Relaxed structures: NiAu4Zn3

One point defect at a time was put into NiAu4Zn3: Au vacancy (next to 6 Au, 4 Ni and 4 Zn); Au vacancy (next to 6 Au and 8 Zn). The perfect cell has 32 atoms. Its lattice was held, and the atoms relaxed.

NiAu4Zn3 (P4/mmm), relaxed in PBEsol:
{"group": "P4/mmm", "cell": {"a": 3.126, "c": 12.156}, "sites": [["Au", "2h", 0.5, 0.5, 0.1188], ["Au", "2h", 0.5, 0.5, 0.3717], ["Ni", "1a", 0, 0, 0], ["Zn", "1b", 0, 0, 0.5], ["Zn", "2g", 0, 0, 0.24]]}

NiAu4Zn3 (P4/mmm), relaxed in r2SCAN+SOC:
{"group": "P4/mmm", "cell": {"a": 3.141, "c": 12.204}, "sites": [["Au", "2h", 0.5, 0.5, 0.1186], ["Au", "2h", 0.5, 0.5, 0.3717], ["Ni", "1a", 0, 0, 0], ["Zn", "1b", 0, 0, 0.5], ["Zn", "2g", 0, 0, 0.2398]]}

A neutral Au vacancy (next to 6 Au, 4 Ni and 4 Zn) in NiAu4Zn3 (P4/mmm), 32-atom cell, relaxed in r2SCAN:
{"group": "I4mm", "cell": {"a": 6.296, "c": 24.446}, "sites": [["Au", "2a", 0, 0, 0.0653], ["Au", "2a", 0, 0, 0.196], ["Au", "2a", 0, 0, 0.4341], ["Au", "2a", 0, 0, 0.5633], ["Au", "2a", 0, 0, 0.6921], ["Au", "2a", 0, 0, 0.8114], ["Au", "2a", 0, 0, 0.9324], ["Au", "4b", 0, 0.5, 0.0646], ["Au", "4b", 0, 0.5, 0.1924], ["Au", "4b", 0, 0.5, 0.3096], ["Au", "4b", 0, 0.5, 0.4346], ["Ni", "8c", 0.2462, 0.2462, 0.2531], ["Zn", "8c", 0.2323, 0.2323, 0.3648], ["Zn", "8c", 0.2476, 0.2476, 0.999], ["Zn", "8c", 0.2486, 0.2486, 0.1316]]}

A neutral Au vacancy (next to 6 Au, 4 Ni and 4 Zn) in NiAu4Zn3 (P4/mmm), 32-atom cell, relaxed in PBEsol:
{"group": "I4mm", "cell": {"a": 6.252, "c": 24.312}, "sites": [["Au", "2a", 0, 0, 0.0668], ["Au", "2a", 0, 0, 0.1924], ["Au", "2a", 0, 0, 0.4363], ["Au", "2a", 0, 0, 0.5622], ["Au", "2a", 0, 0, 0.6944], ["Au", "2a", 0, 0, 0.8107], ["Au", "2a", 0, 0, 0.9306], ["Au", "4b", 0, 0.5, 0.0644], ["Au", "4b", 0, 0.5, 0.1926], ["Au", "4b", 0, 0.5, 0.3098], ["Au", "4b", 0, 0.5, 0.4341], ["Ni", "8c", 0.2398, 0.2398, 0.2535], ["Zn", "8c", 0.2312, 0.2312, 0.3652], ["Zn", "8c", 0.2442, 0.2442, 0.9989], ["Zn", "8c", 0.2469, 0.2469, 0.6313]]}

A neutral Au vacancy (next to 6 Au, 4 Ni and 4 Zn) in NiAu4Zn3 (P4/mmm), 32-atom cell, relaxed in r2SCAN+SOC:
{"group": "I4mm", "cell": {"a": 6.282, "c": 24.407}, "sites": [["Au", "2a", 0, 0, 0.0657], ["Au", "2a", 0, 0, 0.1953], ["Au", "2a", 0, 0, 0.4347], ["Au", "2a", 0, 0, 0.5629], ["Au", "2a", 0, 0, 0.6927], ["Au", "2a", 0, 0, 0.8111], ["Au", "2a", 0, 0, 0.9319], ["Au", "4b", 0, 0.5, 0.0645], ["Au", "4b", 0, 0.5, 0.1925], ["Au", "4b", 0, 0.5, 0.3096], ["Au", "4b", 0, 0.5, 0.4345], ["Ni", "8c", 0.245, 0.245, 0.2532], ["Zn", "8c", 0.2323, 0.2323, 0.365], ["Zn", "8c", 0.2466, 0.2466, 0.9989], ["Zn", "8c", 0.2497, 0.2497, 0.1315]]}

A neutral Au vacancy (next to 6 Au and 8 Zn) in NiAu4Zn3 (P4/mmm), 32-atom cell, relaxed in r2SCAN:
{"group": "I4mm", "cell": {"a": 6.296, "c": 24.446}, "sites": [["Au", "2a", 0, 0, 0.0602], ["Au", "2a", 0, 0, 0.1918], ["Au", "2a", 0, 0, 0.3105], ["Au", "2a", 0, 0, 0.5637], ["Au", "2a", 0, 0, 0.6898], ["Au", "2a", 0, 0, 0.8122], ["Au", "2a", 0, 0, 0.9377], ["Au", "4b", 0, 0.5, 0.0629], ["Au", "4b", 0, 0.5, 0.1911], ["Au", "4b", 0, 0.5, 0.3108], ["Au", "4b", 0, 0.5, 0.4356], ["Ni", "8c", 0.2479, 0.2479, 0.751], ["Zn", "8c", 0.2354, 0.2354, 0.4958], ["Zn", "8c", 0.2425, 0.2425, 0.3732], ["Zn", "8c", 0.2471, 0.2471, 0.1294]]}

A neutral Au vacancy (next to 6 Au and 8 Zn) in NiAu4Zn3 (P4/mmm), 32-atom cell, relaxed in PBEsol:
{"group": "I4mm", "cell": {"a": 6.252, "c": 24.312}, "sites": [["Au", "2a", 0, 0, 0.0595], ["Au", "2a", 0, 0, 0.192], ["Au", "2a", 0, 0, 0.3099], ["Au", "2a", 0, 0, 0.5648], ["Au", "2a", 0, 0, 0.6896], ["Au", "2a", 0, 0, 0.8127], ["Au", "2a", 0, 0, 0.9374], ["Au", "4b", 0, 0.5, 0.0626], ["Au", "4b", 0, 0.5, 0.1911], ["Au", "4b", 0, 0.5, 0.3109], ["Au", "4b", 0, 0.5, 0.4356], ["Ni", "8c", 0.2471, 0.2471, 0.751], ["Zn", "8c", 0.2349, 0.2349, 0.496], ["Zn", "8c", 0.2416, 0.2416, 0.3733], ["Zn", "8c", 0.2461, 0.2461, 0.1291]]}

A neutral Au vacancy (next to 6 Au and 8 Zn) in NiAu4Zn3 (P4/mmm), 32-atom cell, relaxed in r2SCAN+SOC:
{"group": "I4mm", "cell": {"a": 6.282, "c": 24.407}, "sites": [["Au", "2a", 0, 0, 0.0599], ["Au", "2a", 0, 0, 0.192], ["Au", "2a", 0, 0, 0.3103], ["Au", "2a", 0, 0, 0.564], ["Au", "2a", 0, 0, 0.6898], ["Au", "2a", 0, 0, 0.8123], ["Au", "2a", 0, 0, 0.9376], ["Au", "4b", 0, 0.5, 0.0628], ["Au", "4b", 0, 0.5, 0.1912], ["Au", "4b", 0, 0.5, 0.3108], ["Au", "4b", 0, 0.5, 0.4356], ["Ni", "8c", 0.2476, 0.2476, 0.751], ["Zn", "8c", 0.2353, 0.2353, 0.4959], ["Zn", "8c", 0.2422, 0.2422, 0.3733], ["Zn", "8c", 0.2467, 0.2467, 0.1292]]}
